Crystal record: Mo3ReSe8 (Pmm2)

The starting structure is that of MoSe2 (P6_3/mmc), with 1/4 of the Mo replaced by Re in one ordered arrangement.

The geometry is from PBE+D3(BJ) (GPAW, 550 eV cutoff) under symmetry constraints.

Computing times, on virtual CPUs of a shared server
Method | k-points | One run
PBE+D3(BJ) (GPAW) | 10×3×6 | 2.3 min on 6 CPUs
SCAN (VASP) | 10×3×6 | not given
One run is the wall time to compute the 12-atom cell from scratch, at fixed geometry with those k-points, plus any analysis of its bands, orbitals and charges, which differs between methods.

The density of states is a broadened average over interpolated bands, and can be 20% or more from the value at the Fermi level itself.

The crystal is orthorhombic (Pmm2). Its primitive cell in POSCAR format:
Mo3ReSe8
1.0
-3.2507 0 0
0 12.7315 0
0 0 -5.6694
Se Mo Re
8 3 1
Direct
0.5 0.6317 0.3334
0 0.1387 0.1685
0.5 0.3683 0.3334
0 0.8613 0.1685
0 0.6322 0.8327
0.5 0.126 0.6655
0 0.3678 0.8327
0.5 0.874 0.6655
0 0.5 0.1652
0.5 0 0.3102
0.5 0.5 0.6665
0 0 0.8581

Formation energy (eV/atom): PBE+D3(BJ) gives −0.546
Volume per atom (Å³): PBE+D3(BJ) gives 19.55
Density of states within 0.4 eV of E_F (states/eV per atom): PBE+D3(BJ) gives 0.23

It has no band gap in PBE+D3(BJ), and the states at the Fermi level are mainly Re d and Mo d.